Relaxed structures: VNi2Si

Hydrostatic pressure was applied to VNi2Si. The atoms and the lattice relaxed at each pressure.

VNi2Si (P21/m), relaxed in MS2 (VASP):
{"group": "P2_1/m", "cell": {"a": 4.886, "b": 3.733, "c": 5.158, "beta": 105.52}, "sites": [["Ni", "2e", 0.1356, 0.75, 0.2857], ["Ni", "2e", 0.3455, 0.25, 0.5881], ["Si", "2e", 0.1314, 0.75, 0.7519], ["V", "2e", 0.3506, 0.25, 0.0932]]}

VNi2Si (P21/m), at 5 GPa, relaxed in r2SCAN (VASP):
{"group": "P2_1/m", "cell": {"a": 4.871, "b": 3.71, "c": 5.141, "beta": 105.45}, "sites": [["Ni", "2e", 0.1325, 0.75, 0.2858], ["Ni", "2e", 0.3477, 0.25, 0.5887], ["Si", "2e", 0.1338, 0.75, 0.7528], ["V", "2e", 0.3486, 0.25, 0.0938]]}

VNi2Si (P21/m), at 5 GPa, relaxed in PBEsol (VASP):
{"group": "P2_1/m", "cell": {"a": 4.872, "b": 3.711, "c": 5.11, "beta": 106.08}, "sites": [["Ni", "2e", 0.1333, 0.75, 0.2868], ["Ni", "2e", 0.3489, 0.25, 0.5912], ["Si", "2e", 0.1335, 0.75, 0.7571], ["V", "2e", 0.349, 0.25, 0.097]]}

VNi2Si (P21/m), at 10 GPa, relaxed in r2SCAN (VASP):
{"group": "P2_1/m", "cell": {"a": 4.837, "b": 3.698, "c": 5.091, "beta": 105.55}, "sites": [["Ni", "2e", 0.1341, 0.75, 0.2839], ["Ni", "2e", 0.3461, 0.25, 0.5884], ["Si", "2e", 0.1323, 0.75, 0.7526], ["V", "2e", 0.3498, 0.25, 0.0936]]}

VNi2Si (P21/m), at 10 GPa, relaxed in PBEsol (VASP):
{"group": "P2_1/m", "cell": {"a": 4.841, "b": 3.696, "c": 5.065, "beta": 106.15}, "sites": [["Ni", "2e", 0.1342, 0.75, 0.2862], ["Ni", "2e", 0.3483, 0.25, 0.5911], ["Si", "2e", 0.1327, 0.75, 0.7579], ["V", "2e", 0.3499, 0.25, 0.097]]}

VNi2Si (P21/m), at 15 GPa, relaxed in r2SCAN (VASP):
{"group": "P2_1/m", "cell": {"a": 4.81, "b": 3.681, "c": 5.052, "beta": 105.55}, "sites": [["Ni", "2e", 0.1345, 0.75, 0.2829], ["Ni", "2e", 0.3462, 0.25, 0.588], ["Si", "2e", 0.1318, 0.75, 0.7524], ["V", "2e", 0.3502, 0.25, 0.0935]]}

VNi2Si (P21/m), at 15 GPa, relaxed in PBEsol (VASP):
{"group": "P2_1/m", "cell": {"a": 4.811, "b": 3.683, "c": 5.021, "beta": 106.22}, "sites": [["Ni", "2e", 0.1352, 0.75, 0.2849], ["Ni", "2e", 0.3473, 0.25, 0.5908], ["Si", "2e", 0.1314, 0.75, 0.7577], ["V", "2e", 0.351, 0.25, 0.097]]}

VNi2Si (P21/m), at 20 GPa, relaxed in r2SCAN (VASP):
{"group": "P2_1/m", "cell": {"a": 4.782, "b": 3.667, "c": 5.013, "beta": 105.51}, "sites": [["Ni", "2e", 0.1351, 0.75, 0.2816], ["Ni", "2e", 0.3458, 0.25, 0.5876], ["Si", "2e", 0.1311, 0.75, 0.7521], ["V", "2e", 0.3509, 0.25, 0.0931]]}

VNi2Si (P21/m), at 20 GPa, relaxed in PBEsol (VASP):
{"group": "P2_1/m", "cell": {"a": 4.783, "b": 3.666, "c": 4.985, "beta": 106.14}, "sites": [["Ni", "2e", 0.1356, 0.75, 0.284], ["Ni", "2e", 0.3471, 0.25, 0.5905], ["Si", "2e", 0.131, 0.75, 0.7573], ["V", "2e", 0.3513, 0.25, 0.0965]]}

VNi2Si (P21/m), at 20 GPa, relaxed in MS2 (VASP):
{"group": "P2_1/m", "cell": {"a": 4.759, "b": 3.663, "c": 4.995, "beta": 105.2}, "sites": [["Ni", "2e", 0.1371, 0.75, 0.2798], ["Ni", "2e", 0.3456, 0.25, 0.586], ["Si", "2e", 0.1303, 0.75, 0.7494], ["V", "2e", 0.351, 0.25, 0.0906]]}
